Relaxed structures from a DFT study of Au on Zr's site in ZrO2 (P42/nmc)

They can include metastable forms and reference structures, such as a clean host or a free molecule. Learned potentials proposed many of the starting structures, and made any amorphous part.

A periodic cell (1 Au, 40 O and 19 Zr atoms, charge -2, net moment 1 μB), relaxed in HSE06:
60
Lattice="3.6008 7.2017 -5.2272 3.6008 7.2017 5.2272 7.2017 -3.6008 -5.2272" pbc="T T T"
O 9.884 2.605 -8.149
O 8.159 4.592 -7.524
Zr 6.346 4.496 -6.521
Zr 9.92 4.507 -6.472
O 6.342 2.703 -5.55
O 9.76 2.68 -5.563
O 9.845 6.353 -5.516
O 13.57 9.838 -5.535
O 6.305 6.275 -5.439
O 8.044 8.129 -4.965
O 11.715 8.068 -4.951
O 8.069 0.89 -4.923
O 4.503 4.447 -4.929
O 8.083 4.523 -4.89
Zr 8.083 -0.953 -3.963
Zr 4.492 2.626 -3.95
Zr 8.111 2.682 -3.913
Zr 4.476 6.253 -3.925
Zr 8.122 6.337 -3.909
Zr 11.705 6.25 -3.933
Zr 8.126 9.916 -3.91
Zr 11.724 9.851 -3.937
O 6.296 10.21 -3.05
O 2.69 2.773 -2.954
O 9.954 10.113 -2.956
O 6.307 -0.72 -2.919
O 6.276 2.696 -2.926
O 9.917 2.757 -2.929
O 9.902 6.199 -2.905
O 6.306 6.297 -2.85
O 4.316 8.155 -2.463
O 8.31 8.187 -2.463
O 4.458 0.985 -2.314
O 8.105 1.039 -2.284
O 4.51 4.539 -2.302
O 8.074 4.479 -2.277
O 11.64 8.105 -2.342
O 8.143 11.785 -2.298
Au 6.304 8.052 -1.527
Zr 6.291 0.923 -1.374
Zr 2.69 0.852 -1.261
Zr 9.906 4.426 -1.333
Zr 2.668 4.492 -1.331
Zr 6.279 4.534 -1.274
Zr 6.319 11.609 -1.322
Zr 9.908 8.044 -1.237
O 2.621 2.683 -0.355
O 6.29 2.715 -0.281
O 10.014 6.225 -0.311
O 6.295 9.811 -0.314
O 6.326 6.102 -0.025
O 0.942 0.838 0.262
O 8.269 4.449 0.318
O 4.381 4.501 0.276
O 8.332 8.037 0.359
O 4.267 8.056 0.366
Zr 8.085 6.248 1.327
Zr 4.576 6.278 1.352
O 6.34 6.337 2.447
O 4.542 8.099 2.9

A periodic cell (1 Au, 40 O and 19 Zr atoms, charge -3), relaxed in HSE06:
60
Lattice="3.6008 7.2017 -5.2272 3.6008 7.2017 5.2272 7.2017 -3.6008 -5.2272" pbc="T T T"
O 9.87 2.485 -8.175
O 8.192 4.567 -7.545
Zr 6.378 4.503 -6.499
Zr 9.952 4.541 -6.491
O 6.455 2.682 -5.593
O 9.752 2.714 -5.593
O 6.372 6.33 -5.511
O 9.82 6.355 -5.547
O 13.57 9.812 -5.528
O 8.073 8.163 -5.011
O 8.135 0.866 -4.891
O 4.683 4.466 -4.93
O 8.074 4.532 -4.891
O 11.488 8.132 -4.896
Zr 8.111 -0.987 -3.958
Zr 8.098 6.382 -3.957
Zr 4.42 2.691 -3.889
Zr 8.104 2.699 -3.921
Zr 4.488 6.274 -3.928
Zr 11.681 6.311 -3.915
Zr 8.117 9.923 -3.93
Zr 11.703 9.899 -3.923
O 6.27 2.671 -2.953
O 9.938 2.732 -2.953
O 6.305 6.061 -2.986
O 6.302 10.142 -2.984
O 6.338 -0.718 -2.916
O 9.871 6.121 -2.915
O 9.937 10.122 -2.949
O 2.639 2.671 -2.834
O 4.281 8.065 -2.55
O 8.328 8.14 -2.548
O 4.472 0.968 -2.334
O 8.088 4.348 -2.251
O 4.447 4.418 -2.3
O 11.617 8.039 -2.317
O 8.16 11.786 -2.299
O 8.12 1.057 -2.25
Zr 6.259 4.546 -1.355
Zr 6.346 11.651 -1.352
Zr 2.704 0.899 -1.309
Zr 6.298 0.972 -1.345
Zr 9.909 4.425 -1.346
Zr 2.629 4.494 -1.272
Au 6.305 8.096 -1.311
Zr 9.857 8.055 -1.263
O 2.635 2.667 -0.283
O 6.242 2.787 -0.3
O 9.992 6.243 -0.318
O 6.342 6.075 -0.068
O 6.267 10.12 -0.07
O 0.933 0.832 0.215
O 4.323 4.532 0.298
O 8.324 4.466 0.332
O 4.265 8.099 0.366
O 8.343 8.1 0.367
Zr 4.586 6.306 1.337
Zr 8.128 6.285 1.313
O 6.365 6.332 2.394
O 4.535 8.037 2.891

A periodic cell (1 Au, 40 O and 19 Zr atoms, charge -3), relaxed in HSE06:
60
Lattice="3.6008 7.2017 -5.2272 3.6008 7.2017 5.2272 7.2017 -3.6008 -5.2272" pbc="T T T"
O 9.803 2.364 -8.237
O 8.134 4.798 -7.368
Zr 6.356 4.586 -6.417
Zr 9.868 4.665 -6.345
O 9.51 2.76 -5.635
O 13.627 9.803 -5.567
O 6.338 2.755 -5.528
O 6.341 6.442 -5.456
O 9.774 6.522 -5.338
O 11.843 7.929 -5.059
O 7.896 8.372 -5.056
O 7.976 0.986 -4.997
O 4.735 4.565 -4.905
O 8.068 4.643 -4.766
O 11.205 4.439 -4.653
O 4.47 8.106 -4.682
Zr 8.132 -0.755 -4.041
Zr 4.495 2.703 -4.05
Zr 7.988 6.601 -3.958
Zr 11.738 9.718 -4.047
Zr 8.115 2.784 -3.89
Zr 11.457 6.241 -3.755
Zr 4.491 6.287 -3.841
Zr 8.293 9.997 -3.85
O 6.391 10.358 -3.284
O 9.965 2.561 -3.013
O 6.253 2.649 -2.914
O 6.357 6.005 -2.893
O 10.093 10.1 -2.874
O 6.47 -0.929 -2.761
O 9.67 6.123 -2.754
O 8.292 8.245 -2.596
O 8.091 0.985 -2.411
O 4.379 4.309 -2.359
O 11.546 7.947 -2.42
O 8.27 11.807 -2.391
O 4.562 0.841 -2.348
O 8.076 4.107 -2.063
O 4.278 7.427 -2.041
Zr 6.342 11.707 -1.486
Zr 2.733 0.964 -1.386
Zr 6.339 0.964 -1.417
Zr 6.172 4.531 -1.367
Au 5.706 8.635 -1.362
Zr 2.58 4.623 -1.335
Zr 9.855 4.482 -1.181
Zr 9.792 8.107 -1.225
O 2.301 2.766 -0.604
O 6.952 10.005 -0.632
O 6.363 2.696 -0.225
O 9.979 6.29 -0.227
O 6.43 6 -0.01
O 4.362 4.537 0.155
O 8.374 8.03 0.353
O 8.466 4.41 0.535
Zr 4.637 6.255 1.33
Zr 8.137 6.262 1.372
O 6.224 9.619 1.986
O 6.324 6.464 2.416
O 4.435 8.1 3.048

A periodic cell (1 Au, 40 O and 19 Zr atoms, charge +3), relaxed in DD-RSH-CAM:
60
Lattice="3.6008 7.2017 -5.2272 3.6008 7.2017 5.2272 7.2017 -3.6008 -5.2272" pbc="T T T"
O 9.979 2.936 -8.1
O 7.946 4.448 -7.639
Zr 6.151 4.499 -6.631
Zr 9.589 4.511 -6.505
O 6.197 6.241 -5.563
O 6.337 2.8 -5.526
O 9.824 6.343 -5.458
O 13.514 9.902 -5.498
O 9.893 2.687 -5.449
O 4.376 4.422 -5.071
O 8.026 0.966 -5.007
O 8.129 4.537 -4.989
O 8.001 8.108 -4.965
O 11.844 8.052 -4.984
Zr 8.002 -0.815 -4.054
Zr 4.446 6.196 -4.08
Zr 4.551 2.629 -3.982
Zr 8.059 2.735 -3.952
Zr 8.132 9.888 -3.989
Zr 8.184 6.338 -3.93
Zr 11.719 9.932 -3.921
Zr 11.738 6.419 -3.786
O 6.344 -1.156 -2.872
O 2.768 2.692 -2.906
O 6.313 2.74 -2.859
O 9.935 6.439 -2.869
O 6.219 6.613 -2.948
O 6.193 9.618 -2.903
O 9.885 9.811 -2.934
O 9.82 2.672 -2.83
O 7.966 11.61 -2.472
O 8.065 0.792 -2.397
O 4.561 4.622 -2.432
O 8.082 4.635 -2.408
O 11.825 8.166 -2.382
O 4.491 0.776 -2.322
O 8.147 8.113 -2.337
Au 6.381 8.091 -1.611
Zr 2.809 4.557 -1.352
Zr 2.676 0.918 -1.271
Zr 6.278 0.868 -1.335
Zr 6.332 4.471 -1.31
Zr 9.866 4.493 -1.321
Zr 9.978 8.14 -1.253
Zr 6.221 11.661 -1.294
O 4.52 8.115 -0.99
O 6.54 6.494 -0.416
O 6.506 9.667 -0.381
O 6.315 2.643 -0.282
O 2.71 2.795 -0.28
O 10.024 6.245 -0.312
O 4.636 4.541 0.189
O 8.054 4.5 0.217
O 0.966 0.896 0.383
O 4.459 8.118 0.402
O 8.545 8.069 0.402
Zr 8.071 6.312 1.282
Zr 4.382 6.198 1.373
O 6.218 6.242 2.241
O 4.468 8.121 2.897

A periodic cell (1 Au, 40 O and 19 Zr atoms, charge +1), relaxed in DD-RSH-CAM:
60
Lattice="3.6008 7.2017 -5.2272 3.6008 7.2017 5.2272 7.2017 -3.6008 -5.2272" pbc="T T T"
O 9.917 2.846 -8.134
O 8.062 4.525 -7.553
Zr 9.921 4.459 -6.583
Zr 6.29 4.544 -6.485
O 6.314 6.37 -5.553
O 6.137 2.69 -5.526
O 10.066 2.711 -5.525
O 13.425 9.936 -5.534
O 10.001 6.172 -5.385
O 8.12 0.957 -4.984
O 8.083 4.444 -4.984
O 4.485 4.607 -5.016
O 11.706 8.066 -4.913
O 8.226 8.05 -4.82
Zr 4.478 2.856 -3.977
Zr 11.704 9.903 -3.972
Zr 8.147 -0.817 -3.898
Zr 8.105 2.702 -3.866
Zr 8.059 6.217 -3.898
Zr 4.518 6.338 -3.906
Zr 8.088 9.867 -3.907
Zr 11.621 6.353 -3.788
O 9.935 2.571 -2.964
O 6.273 2.831 -2.965
O 6.293 5.944 -3.046
O 6.311 10.261 -3.045
O 2.702 2.621 -2.944
O 9.89 9.758 -2.906
O 6.387 -1.055 -2.792
O 9.819 6.457 -2.792
O 4.401 4.445 -2.4
O 8.206 11.758 -2.401
O 4.603 0.796 -2.252
O 8.01 0.962 -2.334
O 8.197 4.442 -2.335
O 11.746 8.079 -2.326
O 4.752 8.1 -2.142
O 7.853 8.106 -2.139
Zr 6.284 4.425 -1.451
Zr 6.323 11.78 -1.451
Zr 2.702 0.9 -1.444
Zr 9.888 8.145 -1.356
Zr 2.716 4.458 -1.259
Zr 6.334 0.807 -1.145
Zr 9.873 4.595 -1.146
Au 6.301 8.102 -0.847
O 6.144 6.198 -0.439
O 6.456 10.006 -0.438
O 2.689 2.632 -0.325
O 6.381 2.668 -0.307
O 9.804 6.431 -0.158
O 4.516 4.395 0.211
O 8.099 4.538 0.313
O 0.777 0.952 0.407
O 4.797 8.121 0.432
O 7.802 8.083 0.435
Zr 4.527 6.146 1.249
Zr 8.187 6.251 1.439
O 6.303 6.382 2.283
O 4.402 8.207 2.976

A periodic cell (1 Au, 40 O and 19 Zr atoms, net moment 1 μB), relaxed in DD-RSH-CAM:
60
Lattice="3.6008 7.2017 -5.2272 3.6008 7.2017 5.2272 7.2017 -3.6008 -5.2272" pbc="T T T"
O 9.945 2.799 -8.104
O 8.119 4.544 -7.542
Zr 6.35 4.486 -6.503
Zr 10.003 4.494 -6.501
O 6.289 6.323 -5.593
O 6.183 2.668 -5.528
O 9.896 2.674 -5.508
O 9.881 6.301 -5.47
O 13.441 9.92 -5.507
O 4.467 4.536 -4.979
O 8.077 0.914 -4.945
O 8.081 4.471 -4.95
O 8.086 8.094 -4.947
O 11.652 8.113 -4.899
Zr 8.199 -0.859 -3.894
Zr 8.156 2.695 -3.895
Zr 4.511 2.777 -3.936
Zr 4.531 6.299 -3.912
Zr 8.095 6.285 -3.929
Zr 11.663 6.339 -3.871
Zr 8.137 9.868 -3.926
Zr 11.749 9.922 -3.934
O 6.316 5.962 -3.064
O 2.701 2.59 -2.975
O 6.366 10.231 -3.027
O 9.941 2.628 -2.911
O 6.313 2.775 -2.948
O 9.879 6.379 -2.852
O 9.935 9.854 -2.897
O 6.408 -1.01 -2.834
O 4.427 4.398 -2.366
O 8.052 8.101 -2.355
O 8.225 11.798 -2.353
O 4.615 0.87 -2.349
O 8.078 0.964 -2.315
O 8.195 4.44 -2.319
O 11.742 8.085 -2.317
O 4.719 8.11 -2.151
Zr 2.765 0.888 -1.413
Zr 6.323 4.442 -1.436
Zr 9.907 8.1 -1.353
Zr 6.371 11.763 -1.412
Zr 2.711 4.476 -1.256
Zr 6.351 0.891 -1.241
Zr 9.926 4.537 -1.217
Au 6.295 8.092 -0.891
O 6.057 6.194 -0.458
O 6.278 10.001 -0.384
O 2.624 2.649 -0.34
O 6.294 2.695 -0.298
O 9.816 6.364 -0.227
O 4.434 4.435 0.264
O 8.058 4.527 0.307
O 7.89 8.07 0.315
O 0.8 0.914 0.424
O 4.328 8.107 0.434
Zr 4.529 6.211 1.284
Zr 8.229 6.251 1.399
O 6.348 6.416 2.214
O 4.476 8.132 3.014

A periodic cell (1 Au, 40 O and 19 Zr atoms, charge -1), relaxed in DD-RSH-CAM:
60
Lattice="3.6008 7.2017 -5.2272 3.6008 7.2017 5.2272 7.2017 -3.6008 -5.2272" pbc="T T T"
O 9.946 2.775 -8.102
O 8.156 4.611 -7.527
Zr 6.386 4.482 -6.512
Zr 9.988 4.507 -6.457
O 6.193 2.663 -5.553
O 6.264 6.329 -5.601
O 9.816 2.662 -5.527
O 9.834 6.357 -5.482
O 13.44 9.886 -5.511
O 8.03 8.13 -5.073
O 4.469 4.512 -4.973
O 8.082 0.906 -4.919
O 8.074 4.494 -4.934
O 11.594 8.128 -4.892
Zr 4.523 2.742 -3.951
Zr 8.228 -0.855 -3.891
Zr 8.172 2.712 -3.909
Zr 4.542 6.28 -3.904
Zr 11.664 6.325 -3.896
Zr 8.135 6.379 -3.948
Zr 8.196 9.844 -3.932
Zr 11.782 9.929 -3.935
O 6.351 6.005 -3.06
O 2.699 2.562 -2.991
O 6.313 2.756 -2.961
O 6.409 10.183 -3.026
O 9.937 2.602 -2.91
O 9.994 10.009 -2.913
O 6.428 -0.96 -2.839
O 9.915 6.232 -2.839
O 8.301 8.112 -2.594
O 4.627 0.886 -2.423
O 4.431 4.397 -2.368
O 8.105 0.948 -2.31
O 8.178 4.378 -2.288
O 11.725 8.069 -2.335
O 8.233 11.829 -2.333
O 4.684 8.108 -2.069
Zr 2.802 0.878 -1.433
Zr 6.318 4.464 -1.438
Zr 9.888 8.085 -1.394
Zr 6.394 11.742 -1.413
Zr 6.358 0.914 -1.288
Zr 2.696 4.473 -1.249
Zr 9.937 4.525 -1.23
Au 6.264 8.088 -0.845
O 2.54 2.638 -0.374
O 6.012 6.19 -0.437
O 6.213 10.002 -0.36
O 6.266 2.714 -0.316
O 9.813 6.36 -0.249
O 7.936 8.069 0.233
O 4.373 4.437 0.279
O 8.076 4.533 0.31
O 0.741 0.901 0.492
O 4.091 8.097 0.532
Zr 4.527 6.225 1.298
Zr 8.265 6.263 1.385
O 6.373 6.429 2.189
O 4.507 8.039 3.059

A periodic cell (1 Au, 40 O and 19 Zr atoms, charge -2, net moment 1 μB), relaxed in DD-RSH-CAM:
60
Lattice="3.6008 7.2017 -5.2272 3.6008 7.2017 5.2272 7.2017 -3.6008 -5.2272" pbc="T T T"
O 9.881 2.595 -8.164
O 8.164 4.604 -7.511
Zr 6.35 4.497 -6.523
Zr 9.921 4.507 -6.46
O 6.343 2.704 -5.562
O 9.754 2.677 -5.575
O 6.307 6.273 -5.451
O 9.844 6.354 -5.531
O 13.575 9.836 -5.545
O 8.033 8.127 -4.951
O 8.064 0.888 -4.913
O 4.511 4.447 -4.916
O 8.081 4.521 -4.877
O 11.707 8.068 -4.938
Zr 8.081 -0.953 -3.965
Zr 4.49 2.623 -3.947
Zr 8.115 2.681 -3.913
Zr 11.701 6.249 -3.938
Zr 4.48 6.251 -3.921
Zr 8.125 6.337 -3.913
Zr 11.719 9.848 -3.942
Zr 8.129 9.914 -3.915
O 6.297 10.201 -3.051
O 2.686 2.775 -2.966
O 9.954 10.132 -2.97
O 6.305 -0.709 -2.935
O 6.278 2.692 -2.942
O 9.92 2.762 -2.94
O 9.904 6.197 -2.918
O 6.311 6.289 -2.861
O 4.306 8.161 -2.451
O 8.322 8.19 -2.454
O 4.456 0.992 -2.304
O 8.104 1.045 -2.276
O 4.505 4.545 -2.29
O 8.075 4.476 -2.262
O 11.641 8.109 -2.328
O 8.141 11.784 -2.288
Au 6.304 8.063 -1.54
Zr 6.288 0.925 -1.377
Zr 2.692 0.852 -1.256
Zr 9.908 4.423 -1.337
Zr 2.67 4.489 -1.327
Zr 6.274 4.526 -1.273
Zr 6.314 11.612 -1.326
Zr 9.911 8.044 -1.228
O 2.609 2.683 -0.366
O 6.286 2.713 -0.296
O 10.017 6.22 -0.32
O 6.299 9.834 -0.316
O 6.329 6.081 -0.026
O 0.948 0.834 0.275
O 8.283 4.446 0.332
O 4.376 4.497 0.294
O 8.333 8.036 0.364
O 4.269 8.053 0.371
Zr 8.083 6.248 1.327
Zr 4.576 6.275 1.348
O 6.338 6.341 2.438
O 4.545 8.096 2.911

A periodic cell (1 Au, 40 O and 19 Zr atoms, charge -3), relaxed in DD-RSH-CAM:
60
Lattice="3.6008 7.2017 -5.2272 3.6008 7.2017 5.2272 7.2017 -3.6008 -5.2272" pbc="T T T"
O 9.866 2.462 -8.191
O 8.199 4.577 -7.527
Zr 6.38 4.503 -6.496
Zr 9.954 4.543 -6.478
O 6.461 2.681 -5.604
O 9.747 2.716 -5.603
O 9.816 6.359 -5.555
O 6.384 6.329 -5.519
O 13.58 9.803 -5.544
O 8.065 8.168 -5.006
O 8.129 0.863 -4.878
O 4.7 4.466 -4.913
O 8.078 4.535 -4.877
O 11.465 8.135 -4.879
Zr 8.109 -0.994 -3.961
Zr 8.099 6.389 -3.959
Zr 4.413 2.692 -3.888
Zr 8.104 2.698 -3.921
Zr 4.484 6.273 -3.931
Zr 11.681 6.315 -3.913
Zr 8.121 9.925 -3.93
Zr 11.704 9.899 -3.924
O 6.266 2.676 -2.967
O 9.941 2.727 -2.966
O 6.304 6.077 -2.986
O 6.301 10.124 -2.985
O 9.942 10.144 -2.966
O 6.338 -0.701 -2.933
O 9.872 6.103 -2.932
O 2.635 2.663 -2.838
O 4.262 8.06 -2.55
O 8.347 8.144 -2.549
O 4.474 0.979 -2.326
O 4.443 4.414 -2.291
O 11.609 8.028 -2.301
O 8.163 11.791 -2.29
O 8.123 1.063 -2.239
O 8.087 4.343 -2.241
Zr 6.259 4.547 -1.369
Zr 6.348 11.649 -1.366
Zr 2.703 0.898 -1.309
Zr 6.3 0.974 -1.35
Zr 9.909 4.42 -1.348
Zr 2.625 4.495 -1.268
Au 6.305 8.097 -1.309
Zr 9.855 8.055 -1.249
O 2.625 2.669 -0.291
O 6.231 2.793 -0.316
O 9.995 6.239 -0.328
O 6.347 6.056 -0.069
O 6.262 10.139 -0.069
O 0.942 0.829 0.22
O 4.305 4.532 0.314
O 8.346 4.461 0.348
O 4.281 8.098 0.367
O 8.327 8.099 0.368
Zr 4.593 6.305 1.341
Zr 8.129 6.28 1.315
O 6.371 6.341 2.389
O 4.534 8.027 2.9

A periodic cell (1 Au, 40 O and 19 Zr atoms, charge -3), relaxed in DD-RSH-CAM:
60
Lattice="3.6008 7.2017 -5.2272 3.6008 7.2017 5.2272 7.2017 -3.6008 -5.2272" pbc="T T T"
O 9.799 2.349 -8.249
O 8.131 4.809 -7.361
Zr 6.351 4.586 -6.415
Zr 9.862 4.66 -6.339
O 9.513 2.757 -5.642
O 13.628 9.801 -5.58
O 6.334 2.754 -5.544
O 6.352 6.442 -5.468
O 9.767 6.518 -5.347
O 7.976 0.985 -4.99
O 11.825 7.932 -5.049
O 7.892 8.369 -5.046
O 4.752 4.569 -4.891
O 8.067 4.642 -4.761
O 11.214 4.436 -4.653
O 4.478 8.104 -4.682
Zr 4.492 2.708 -4.05
Zr 11.736 9.718 -4.052
Zr 8.133 -0.758 -4.042
Zr 7.986 6.596 -3.954
Zr 8.114 2.785 -3.89
Zr 8.29 9.997 -3.857
Zr 11.457 6.237 -3.753
Zr 4.486 6.288 -3.838
O 6.392 10.343 -3.277
O 9.964 2.558 -3.023
O 6.254 2.648 -2.927
O 6.352 6.015 -2.895
O 10.094 10.118 -2.9
O 6.468 -0.925 -2.773
O 9.673 6.114 -2.765
O 8.311 8.248 -2.597
O 8.094 0.985 -2.406
O 11.537 7.943 -2.406
O 8.266 11.815 -2.382
O 4.562 0.839 -2.334
O 4.384 4.317 -2.348
O 8.078 4.111 -2.061
O 4.261 7.437 -2.05
Zr 6.34 11.711 -1.493
Zr 2.732 0.964 -1.388
Zr 6.344 0.96 -1.425
Zr 6.179 4.53 -1.374
Au 5.711 8.628 -1.354
Zr 2.579 4.619 -1.342
Zr 9.852 4.482 -1.181
Zr 9.791 8.102 -1.213
O 2.31 2.768 -0.599
O 6.941 10.021 -0.616
O 6.36 2.695 -0.245
O 9.985 6.288 -0.234
O 6.438 5.981 -0.008
O 4.358 4.54 0.163
O 8.374 8.031 0.367
O 8.481 4.406 0.545
Zr 4.636 6.252 1.332
Zr 8.136 6.259 1.379
O 6.225 9.631 1.994
O 6.321 6.476 2.409
O 4.433 8.103 3.059

A periodic cell (40 O and 20 Zr atoms), relaxed in DD-RSH-CAM:
60
Lattice="3.6008 7.2017 -5.2272 3.6008 7.2017 5.2272 7.2017 -3.6008 -5.2272" pbc="T T T"
O 9.893 2.722 -8.129
O 8.089 4.515 -7.534
Zr 9.894 4.498 -6.556
Zr 6.301 4.498 -6.503
O 6.289 2.686 -5.514
O 9.914 2.716 -5.514
O 6.312 6.309 -5.515
O 9.888 6.286 -5.528
O 13.485 9.887 -5.514
O 8.12 0.909 -4.921
O 4.515 4.506 -4.914
O 8.081 4.492 -4.921
O 8.112 8.111 -4.927
O 11.677 8.093 -4.922
Zr 8.106 -0.902 -3.931
Zr 4.497 2.691 -3.918
Zr 8.101 2.701 -3.897
Zr 4.5 6.302 -3.899
Zr 8.096 6.303 -3.931
Zr 11.708 6.3 -3.906
Zr 8.102 9.902 -3.899
Zr 11.702 9.902 -3.938
O 6.307 -0.916 -2.914
O 2.705 2.679 -2.9
O 6.291 2.716 -2.902
O 9.911 2.685 -2.902
O 6.308 6.268 -2.902
O 9.895 6.317 -2.914
O 6.293 9.936 -2.902
O 9.911 9.881 -2.902
O 4.513 0.897 -2.312
O 8.087 0.919 -2.309
O 4.487 4.515 -2.3
O 8.117 4.483 -2.309
O 4.515 8.089 -2.31
O 8.088 8.114 -2.31
O 11.715 8.088 -2.307
O 8.115 11.689 -2.3
Zr 2.7 0.9 -1.313
Zr 6.302 0.905 -1.279
Zr 2.701 4.505 -1.276
Zr 6.302 4.507 -1.32
Zr 9.902 4.496 -1.278
Zr 6.302 8.102 -1.272
Zr 9.91 8.105 -1.328
Zr 6.3 11.697 -1.32
O 2.689 2.693 -0.288
O 6.319 2.715 -0.287
O 6.299 6.288 -0.289
O 9.916 6.317 -0.301
O 6.303 9.916 -0.289
O 0.887 0.892 0.301
O 4.484 4.496 0.313
O 8.124 4.51 0.305
O 4.535 8.107 0.308
O 8.065 8.097 0.308
Zr 4.503 6.31 1.31
Zr 8.096 6.303 1.322
O 6.296 6.323 2.327
O 4.488 8.106 2.915

A periodic cell (1 Au, 40 O and 19 Zr atoms, charge +2, net moment 1 μB), relaxed in HSE06:
60
Lattice="3.6008 7.2017 -5.2272 3.6008 7.2017 5.2272 7.2017 -3.6008 -5.2272" pbc="T T T"
O 9.964 2.923 -8.095
O 7.951 4.475 -7.656
Zr 6.193 4.495 -6.564
Zr 9.597 4.513 -6.506
O 9.883 2.697 -5.464
O 6.317 2.753 -5.532
O 6.25 6.239 -5.482
O 9.815 6.345 -5.466
O 13.559 9.892 -5.507
O 4.404 4.413 -5.064
O 8.042 0.972 -5.05
O 8.106 4.526 -5.003
O 7.999 8.127 -4.975
O 11.841 8.062 -5.025
O 4.644 8.087 -4.743
Zr 8.051 -0.799 -4.063
Zr 4.538 2.598 -4.005
Zr 4.452 6.179 -4.046
Zr 8.103 9.891 -3.952
Zr 11.72 9.916 -3.953
Zr 8.076 2.709 -3.937
Zr 8.13 6.344 -3.94
Zr 11.723 6.428 -3.816
O 2.755 2.665 -2.959
O 6.243 9.987 -2.974
O 6.378 -1.156 -2.87
O 9.854 2.671 -2.862
O 6.287 2.763 -2.89
O 9.907 6.442 -2.892
O 9.898 9.818 -2.941
O 6.231 6.504 -2.845
O 8.027 0.89 -2.424
O 4.522 4.603 -2.423
O 8.08 4.602 -2.411
O 8.117 8.154 -2.366
O 11.803 8.152 -2.42
O 8.071 11.698 -2.444
O 4.522 0.805 -2.34
Au 6.36 8.086 -1.58
Zr 6.25 11.61 -1.368
Zr 2.681 0.893 -1.289
Zr 6.289 0.888 -1.329
Zr 6.298 4.489 -1.328
Zr 9.848 4.464 -1.332
Zr 2.771 4.559 -1.338
Zr 9.95 8.104 -1.291
O 4.504 8.083 -0.972
O 2.661 2.763 -0.361
O 6.479 9.699 -0.407
O 6.345 2.67 -0.289
O 10.068 6.232 -0.342
O 6.371 6.311 -0.207
O 4.558 4.491 0.194
O 8.132 4.492 0.214
O 8.479 8.015 0.353
O 4.425 8.119 0.431
Zr 8.082 6.281 1.314
Zr 4.474 6.189 1.357
O 6.26 6.322 2.354
O 4.467 8.133 2.921

A periodic cell (1 Au, 40 O and 19 Zr atoms, charge +2, net moment 1 μB), relaxed in DD-RSH-CAM:
60
Lattice="3.6008 7.2017 -5.2272 3.6008 7.2017 5.2272 7.2017 -3.6008 -5.2272" pbc="T T T"
O 9.961 2.912 -8.106
O 7.963 4.472 -7.628
Zr 6.193 4.502 -6.567
Zr 9.604 4.512 -6.484
O 9.872 2.688 -5.463
O 6.313 2.754 -5.544
O 6.246 6.241 -5.491
O 9.795 6.351 -5.473
O 13.568 9.882 -5.519
O 4.425 4.417 -5.06
O 8.03 0.976 -5.039
O 8.116 4.526 -4.981
O 7.989 8.135 -4.96
O 11.843 8.054 -5.009
O 4.637 8.086 -4.747
Zr 8.065 -0.791 -4.069
Zr 4.453 6.18 -4.05
Zr 4.529 2.592 -4.033
Zr 8.084 9.905 -3.952
Zr 8.071 2.711 -3.945
Zr 8.136 6.357 -3.935
Zr 11.72 9.913 -3.939
Zr 11.726 6.427 -3.802
O 2.759 2.675 -2.971
O 9.895 9.829 -2.958
O 6.25 10.092 -3.034
O 6.38 -1.159 -2.878
O 9.845 2.689 -2.87
O 6.278 2.767 -2.903
O 9.902 6.449 -2.896
O 6.23 6.505 -2.842
O 8.012 0.898 -2.406
O 4.521 4.607 -2.417
O 8.079 4.607 -2.391
O 11.803 8.138 -2.407
O 8.116 8.168 -2.362
O 8.071 11.719 -2.427
O 4.514 0.794 -2.332
Au 6.36 8.07 -1.584
Zr 6.296 4.448 -1.356
Zr 6.241 11.596 -1.372
Zr 2.681 0.89 -1.282
Zr 6.281 0.888 -1.328
Zr 9.855 4.458 -1.316
Zr 2.776 4.557 -1.345
Zr 9.948 8.1 -1.292
O 4.512 8.077 -0.961
O 2.656 2.764 -0.385
O 10.081 6.229 -0.352
O 6.498 9.7 -0.428
O 6.351 2.663 -0.316
O 6.382 6.272 -0.196
O 4.561 4.501 0.203
O 8.133 4.483 0.236
O 8.49 8.001 0.362
O 4.427 8.116 0.423
Zr 8.106 6.267 1.343
Zr 4.449 6.183 1.373
O 6.261 6.305 2.335
O 4.468 8.132 2.929

A periodic cell (1 Au, 40 O and 19 Zr atoms, charge -1), relaxed in DD-RSH-CAM:
60
Lattice="3.6008 7.2017 -5.2272 3.6008 7.2017 5.2272 7.2017 -3.6008 -5.2272" pbc="T T T"
O 9.93 2.723 -8.153
O 8.115 4.541 -7.524
Zr 6.316 4.439 -6.553
Zr 9.865 4.483 -6.401
O 9.777 2.625 -5.553
O 6.349 2.694 -5.533
O 9.797 6.374 -5.47
O 13.615 9.845 -5.539
O 6.29 6.172 -5.421
O 4.442 4.377 -5.004
O 11.773 8.063 -4.967
O 8.003 0.864 -4.928
O 8.158 4.492 -4.879
O 4.629 8.026 -4.805
O 7.962 8.103 -4.849
Zr 4.546 2.574 -3.953
Zr 4.468 6.138 -3.993
Zr 8.028 -0.932 -3.911
Zr 8.113 2.63 -3.935
Zr 8.142 6.282 -3.881
Zr 11.683 6.262 -3.933
Zr 11.723 9.823 -3.897
Zr 8.121 9.944 -3.946
O 6.296 10.317 -3.155
O 2.704 2.861 -3.106
O 9.923 10.016 -2.953
O 6.239 -0.77 -2.891
O 6.307 2.719 -2.921
O 9.894 2.732 -2.904
O 9.917 6.331 -2.87
O 6.27 6.465 -2.855
O 4.56 4.584 -2.365
O 8.16 11.779 -2.361
O 8.062 0.988 -2.313
O 8.064 4.605 -2.285
O 8.205 8.19 -2.251
O 11.689 8.165 -2.331
O 4.438 1.06 -2.239
O 4.385 8.39 -2.172
Au 6.287 8.134 -1.764
Zr 6.272 0.904 -1.371
Zr 2.727 4.47 -1.385
Zr 6.309 11.607 -1.387
Zr 9.884 4.42 -1.329
Zr 2.678 0.799 -1.179
Zr 6.283 4.525 -1.226
Zr 9.945 8.002 -1.2
O 6.311 9.721 -0.541
O 2.636 2.697 -0.449
O 6.267 2.685 -0.283
O 10.029 6.168 -0.277
O 6.315 6.108 -0.017
O 4.431 4.492 0.223
O 8.21 4.404 0.297
O 8.385 7.991 0.415
O 4.201 8.057 0.449
Zr 8.046 6.203 1.319
Zr 4.578 6.274 1.333
O 6.331 6.372 2.461
O 4.528 8.138 2.988
